Relaxed structures: TaSe2

In TaSe2, one Se atom in 24 (site 1 of 4) was replaced by Ge, Br or I. All runs used one cell of 36 atoms, in which the atoms and the lattice relaxed.

TaSe2 (P-6m2), relaxed in HSE06+D3(BJ):
{"group": "P-6m2", "cell": {"a": 3.392, "c": 24.478}, "sites": [["Se", "2g", 0, 0, 0.4321], ["Se", "2h", "1/3", "2/3", 0.1806], ["Se", "2h", "1/3", "2/3", 0.3163], ["Se", "2i", "2/3", "1/3", 0.0679], ["Ta", "1a", 0, 0, 0], ["Ta", "1f", "2/3", "1/3", 0.5], ["Ta", "2g", 0, 0, 0.2482]]}

Ge substituting for Se (site 1 of 4) in TaSe2 (P-6m2), 1 in 24, relaxed in r2SCAN+D3(BJ):
{"group": "P31m", "cell": {"a": 6.014, "c": 25.384}, "sites": [["Ge", "1a", 0, 0, 0.4475], ["Se", "1a", 0, 0, 0.5531], ["Se", "2b", "1/3", "2/3", 0.4316], ["Se", "2b", "1/3", "2/3", 0.5669], ["Se", "3c", 0, 0.3333, 0.0652], ["Se", "3c", 0, 0.3333, 0.9351], ["Se", "3c", 0, 0.6658, 0.1861], ["Se", "3c", 0, 0.6663, 0.8145], ["Se", "3c", 0, 0.6676, 0.6845], ["Se", "3c", 0, 0.6684, 0.316], ["Ta", "1a", 0, 0, 0.0002], ["Ta", "1a", 0, 0, 0.2503], ["Ta", "1a", 0, 0, 0.75], ["Ta", "2b", "1/3", "2/3", 0.0002], ["Ta", "2b", "1/3", "2/3", 0.2509], ["Ta", "2b", "1/3", "2/3", 0.7497], ["Ta", "3c", 0, 0.3667, 0.4987]]}

Ge substituting for Se (site 1 of 4) in TaSe2 (P-6m2), 1 in 24, relaxed in rVV10:
{"group": "P31m", "cell": {"a": 6.098, "c": 25.533}, "sites": [["Ge", "1a", 0, 0, 0.4455], ["Se", "1a", 0, 0, 0.5542], ["Se", "2b", "1/3", "2/3", 0.4307], ["Se", "2b", "1/3", "2/3", 0.5681], ["Se", "3c", 0, 0.3333, 0.0662], ["Se", "3c", 0, 0.3333, 0.9343], ["Se", "3c", 0, 0.6656, 0.1847], ["Se", "3c", 0, 0.6662, 0.8158], ["Se", "3c", 0, 0.6678, 0.684], ["Se", "3c", 0, 0.6688, 0.3165], ["Ta", "1a", 0, 0, 0.0002], ["Ta", "1a", 0, 0, 0.2496], ["Ta", "1a", 0, 0, 0.7505], ["Ta", "2b", "1/3", "2/3", 0.0002], ["Ta", "2b", "1/3", "2/3", 0.2504], ["Ta", "2b", "1/3", "2/3", 0.7501], ["Ta", "3c", 0, 0.3668, 0.4988]]}

Ge substituting for Se (site 1 of 4) in TaSe2 (P-6m2), 1 in 24, relaxed in HSE06+D3(BJ):
{"group": "P31m", "cell": {"a": 5.902, "c": 24.12}, "sites": [["Ge", "1a", 0, 0, 0.436], ["Se", "1a", 0, 0, 0.558], ["Se", "2b", "1/3", "2/3", 0.4279], ["Se", "2b", "1/3", "2/3", 0.569], ["Se", "3c", 0, 0.3332, 0.0694], ["Se", "3c", 0, 0.3334, 0.9322], ["Se", "3c", 0, 0.6644, 0.183], ["Se", "3c", 0, 0.6661, 0.8185], ["Se", "3c", 0, 0.6683, 0.6813], ["Se", "3c", 0, 0.6714, 0.3201], ["Ta", "1a", 0, 0, 0.0008], ["Ta", "1a", 0, 0, 0.2497], ["Ta", "1a", 0, 0, 0.7506], ["Ta", "2b", "1/3", "2/3", 0.0008], ["Ta", "2b", "1/3", "2/3", 0.2516], ["Ta", "2b", "1/3", "2/3", 0.7501], ["Ta", "3c", 0, 0.3566, 0.4976]]}

Br substituting for Se (site 1 of 4) in TaSe2 (P-6m2), 1 in 24, relaxed in r2SCAN+D3(BJ):
{"group": "P31m", "cell": {"a": 5.97, "c": 25.674}, "sites": [["Br", "1a", 0, 0, 0.434], ["Se", "1a", 0, 0, 0.5638], ["Se", "2b", "1/3", "2/3", 0.4365], ["Se", "2b", "1/3", "2/3", 0.5665], ["Se", "3c", 0, 0.3333, 0.935], ["Se", "3c", 0, 0.3333, 0.0642], ["Se", "3c", 0, 0.6663, 0.3129], ["Se", "3c", 0, 0.6666, 0.8156], ["Se", "3c", 0, 0.6667, 0.1838], ["Se", "3c", 0, 0.6668, 0.6864], ["Ta", "1a", 0, 0, 0.2482], ["Ta", "1a", 0, 0, 0.7512], ["Ta", "1a", 0, 0, 0.9996], ["Ta", "2b", "1/3", "2/3", 0.2482], ["Ta", "2b", "1/3", "2/3", 0.7512], ["Ta", "2b", "1/3", "2/3", 0.9996], ["Ta", "3c", 0, 0.3402, 0.5019]]}

Br substituting for Se (site 1 of 4) in TaSe2 (P-6m2), 1 in 24, relaxed in rVV10:
{"group": "P31m", "cell": {"a": 6.056, "c": 25.837}, "sites": [["Br", "1a", 0, 0, 0.4328], ["Se", "1a", 0, 0, 0.5644], ["Se", "2b", "1/3", "2/3", 0.4353], ["Se", "2b", "1/3", "2/3", 0.5672], ["Se", "3c", 0, 0.3333, 0.9342], ["Se", "3c", 0, 0.3333, 0.0652], ["Se", "3c", 0, 0.6662, 0.3137], ["Se", "3c", 0, 0.6666, 0.8168], ["Se", "3c", 0, 0.6667, 0.1827], ["Se", "3c", 0, 0.6669, 0.6858], ["Ta", "1a", 0, 0, 0.248], ["Ta", "1a", 0, 0, 0.7516], ["Ta", "1a", 0, 0, 0.9997], ["Ta", "2b", "1/3", "2/3", 0.248], ["Ta", "2b", "1/3", "2/3", 0.7515], ["Ta", "2b", "1/3", "2/3", 0.9997], ["Ta", "3c", 0, 0.3406, 0.5016]]}

Br substituting for Se (site 1 of 4) in TaSe2 (P-6m2), 1 in 24, relaxed in HSE06+D3(BJ):
{"group": "P31m", "cell": {"a": 5.872, "c": 24.529}, "sites": [["Br", "1a", 0, 0, 0.4315], ["Se", "1a", 0, 0, 0.5675], ["Se", "2b", "1/3", "2/3", 0.4332], ["Se", "2b", "1/3", "2/3", 0.5695], ["Se", "3c", 0, 0.3333, 0.9318], ["Se", "3c", 0, 0.3333, 0.0673], ["Se", "3c", 0, 0.6659, 0.3152], ["Se", "3c", 0, 0.6666, 0.8196], ["Se", "3c", 0, 0.6668, 0.1797], ["Se", "3c", 0, 0.6669, 0.6841], ["Ta", "1a", 0, 0, 0.2472], ["Ta", "1a", 0, 0, 0.7522], ["Ta", "1a", 0, 0, 0.9996], ["Ta", "2b", "1/3", "2/3", 0.2471], ["Ta", "2b", "1/3", "2/3", 0.7522], ["Ta", "2b", "1/3", "2/3", 0.9996], ["Ta", "3c", 0, 0.339, 0.5018]]}

I substituting for Se (site 1 of 4) in TaSe2 (P-6m2), 1 in 24, relaxed in r2SCAN+D3(BJ):
{"group": "P31m", "cell": {"a": 5.986, "c": 25.829}, "sites": [["I", "1a", 0, 0, 0.4293], ["Se", "1a", 0, 0, 0.5652], ["Se", "2b", "1/3", "2/3", 0.4399], ["Se", "2b", "1/3", "2/3", 0.5691], ["Se", "3c", 0, 0.3333, 0.9349], ["Se", "3c", 0, 0.3334, 0.0631], ["Se", "3c", 0, 0.6653, 0.3102], ["Se", "3c", 0, 0.6665, 0.816], ["Se", "3c", 0, 0.6669, 0.6879], ["Se", "3c", 0, 0.6671, 0.1821], ["Ta", "1a", 0, 0, 0.2461], ["Ta", "1a", 0, 0, 0.7522], ["Ta", "1a", 0, 0, 0.999], ["Ta", "2b", "1/3", "2/3", 0.2458], ["Ta", "2b", "1/3", "2/3", 0.7521], ["Ta", "2b", "1/3", "2/3", 0.999], ["Ta", "3c", 0, 0.3423, 0.5048]]}

I substituting for Se (site 1 of 4) in TaSe2 (P-6m2), 1 in 24, relaxed in rVV10:
{"group": "P31m", "cell": {"a": 6.072, "c": 25.984}, "sites": [["I", "1a", 0, 0, 0.4284], ["Se", "1a", 0, 0, 0.5661], ["Se", "2b", "1/3", "2/3", 0.4389], ["Se", "2b", "1/3", "2/3", 0.57], ["Se", "3c", 0, 0.3333, 0.934], ["Se", "3c", 0, 0.3334, 0.064], ["Se", "3c", 0, 0.6651, 0.3108], ["Se", "3c", 0, 0.6665, 0.8172], ["Se", "3c", 0, 0.667, 0.6873], ["Se", "3c", 0, 0.6671, 0.1808], ["Ta", "1a", 0, 0, 0.2458], ["Ta", "1a", 0, 0, 0.7526], ["Ta", "1a", 0, 0, 0.999], ["Ta", "2b", "1/3", "2/3", 0.2454], ["Ta", "2b", "1/3", "2/3", 0.7525], ["Ta", "2b", "1/3", "2/3", 0.999], ["Ta", "3c", 0, 0.3427, 0.5047]]}

I substituting for Se (site 1 of 4) in TaSe2 (P-6m2), 1 in 24, relaxed in HSE06+D3(BJ):
{"group": "P31m", "cell": {"a": 5.886, "c": 24.649}, "sites": [["I", "1a", 0, 0, 0.4267], ["Se", "1a", 0, 0, 0.5689], ["Se", "2b", "1/3", "2/3", 0.4362], ["Se", "2b", "1/3", "2/3", 0.572], ["Se", "3c", 0, 0.3333, 0.9317], ["Se", "3c", 0, 0.3334, 0.0663], ["Se", "3c", 0, 0.6645, 0.3128], ["Se", "3c", 0, 0.6665, 0.8199], ["Se", "3c", 0, 0.6671, 0.6853], ["Se", "3c", 0, 0.6673, 0.1783], ["Ta", "1a", 0, 0, 0.2456], ["Ta", "1a", 0, 0, 0.753], ["Ta", "1a", 0, 0, 0.9991], ["Ta", "2b", "1/3", "2/3", 0.2451], ["Ta", "2b", "1/3", "2/3", 0.7529], ["Ta", "2b", "1/3", "2/3", 0.999], ["Ta", "3c", 0, 0.3411, 0.5045]]}
